Lu3V2Si3 (Cmcm)

The starting structure is that of Lu3Ru2Ge3 (Cmcm), with Ru replaced by V, and Ge replaced by Si.

Method
VASP relaxed the atoms and the lattice in PBE, with PBE PAW potentials (Si, V_pv, Lu_3), a 520 eV cutoff, Gaussian smearing of 0.1 eV and 7×7×2 k-points along the computed cell's own vectors. The spins are collinear and spin–orbit coupling is left out, so no moment has an orbital part. An atom's moment is the part within a sphere round it, so the atoms' moments needn't add up to the cell's. In a test, a search of spin orders like the one below ended with antiparallel spins for three in four known antiferromagnets, and with parallel ones for seven in eight ferromagnets.

Computing times, on virtual CPUs of a shared Intel Xeon server
Method | k-points | Work | Runs | Total CPU time
PBE (VASP) | 7×7×2 | 1 cell of 16 atoms, relaxed | 5 | 4.9 h
A total includes any relaxation, mostly from another method's geometry, and further runs for band edges, spin states, other properties or references, whose cells and meshes can differ.

The PBE formation energy is against the pure elements, each relaxed by the same method, and has no fitted corrections. In a test on known compounds, such values lay typically 0.05 eV per atom from measured enthalpies, and over 0.18 in one case of ten. It doesn't show whether the crystal is stable against other compounds.

Structure
The crystal is orthorhombic (Cmcm). Its 16-atom cell in JSON:
{"lattice_angstrom": [[1.9651, -5.7246, 0.0], [1.9651, 5.7246, 0.0], [0.0, 0.0, 13.3851]], "species": ["Si", "Si", "Si", "Si", "Si", "Si", "V", "V", "V", "V", "Lu", "Lu", "Lu", "Lu", "Lu", "Lu"], "fractional": [[0.5982, 0.4018, 0.9614], [0.4018, 0.5982, 0.0386], [0.5982, 0.4018, 0.5386], [0.4018, 0.5982, 0.4614], [0.3288, 0.6712, 0.75], [0.6712, 0.3288, 0.25], [0.7762, 0.2238, 0.4302], [0.2238, 0.7762, 0.5698], [0.7762, 0.2238, 0.0698], [0.2238, 0.7762, 0.9302], [0.9349, 0.0651, 0.8804], [0.0651, 0.9349, 0.1196], [0.9349, 0.0651, 0.6196], [0.0651, 0.9349, 0.3804], [0.6486, 0.3514, 0.75], [0.3514, 0.6486, 0.25]]}

Spin moments in μB, in the same order of atoms:
PBE: 0.00 0.00 0.00 0.00 0.00 0.00 0.22 0.22 0.22 0.22 0.00 0.00 0.00 0.00 0.04 0.04

Results
Net spin moment of the 16-atom cell: PBE gives 1.12 μB
Formation energy: PBE gives −0.590 eV/atom
Volume: PBE gives 18.82 Å³ per atom

In PBE the state given has parallel spins, and no gap or one of under 0.1 eV. Its spins started with sizes of 2.5 μB on V. The crystal was first relaxed from a start with parallel spins, and two other patterns of signs were then tried at that geometry. The first state is the one given. The nearest other had no atom with a moment of 0.1 μB or more, with a net moment of 0.00 μB for this cell, and lay 2 meV per atom of V above it. So small a difference leaves the true order open. The relaxation kept the symmetry of the atoms and their starting spins. Any distortions of under 0.02 Å were then averaged out.